Computed properties of VPdN2 (I-42d)

VPdN2 was derived from MnNiN2 (I-42d) by replacing Ni by Pd, then replacing Mn by V.

How was it computed?
VASP relaxed the cell in r2SCAN, with PBE PAW potentials (N, V_sv, Pd), a 520 eV cutoff, Gaussian smearing of 0.1 eV. A copy was also relaxed with PBEsol (Quantum ESPRESSO) and the machine-learned potential PET-OMat-S.

Computing times, on virtual CPUs of a shared Intel Xeon server
Method | k-points | One run
r2SCAN (VASP) | 12×12×12 | not given
r2SCAN (GPAW) | 12×12×12 | 15 min on 8 CPUs
PBEsol (Quantum ESPRESSO) | 12×12×12 | not given
PET-OMat-S | n/a | under 1 s on 1 CPU
PBEsol+DMFT (w2dynamics) | 10×10×10 | not given
One run is the wall time to compute the 8-atom cell from scratch, at fixed geometry with those k-points, plus any analysis of its bands, orbitals and charges, which differs between methods. DMFT's k-points and times are for primitive cells, which can have fewer atoms, and one run covers its bands and all the iterations of its loop.

The density of states is a broadened average over interpolated bands, and can be 20% or more from the value at the Fermi level itself.

What does the calculation predict?
Formation energy (eV/atom): r2SCAN gives −0.380, PBEsol gives −0.336, PET-OMat-S gives −0.267
Volume per atom (Å³): r2SCAN gives 11.90, PBEsol gives 11.63, PET-OMat-S gives 12.15
Bulk modulus (GPa): PET-OMat-S gives 173
Density of states at E_F (states/eV per atom): r2SCAN gives 0.68, PBEsol gives 0.69

It has no band gap in r2SCAN, and the states at the Fermi level are mainly Pd d and V d. Dynamical mean-field theory (PBEsol+DMFT in w2dynamics; U = 5.2 eV and J = 0.7 eV on Pd d; U = 5.8 eV and J = 0.64 eV on V d; a static U of 6 eV on N p) describes the paramagnet at 600 K. Such results depend on U and J, and some true Mott insulators stay metals. The paramagnet is a Fermi liquid. It has a mass enhancement of 1.2 and no large unscreened d moment.

What is known of its stability?
At 0 K, PET-OMat-S finds a vibration that is very soft or unstable.

Where are the atoms?
The crystal is tetragonal (I-42d). Its primitive cell in extended XYZ format, in Å:
8
Lattice="-2.3278 4.394 -2.3278 2.3278 4.394 2.3278 2.3278 -4.394 -2.3278" pbc="T T T"
N 1.164 3.295 -0.89
N 3.218 1.098 -1.164
N 1.164 -1.098 -1.437
N -0.89 5.492 -1.164
V 2.328 2.197 0
V 0 4.394 0
Pd 0 2.197 -2.328
Pd 0 0 0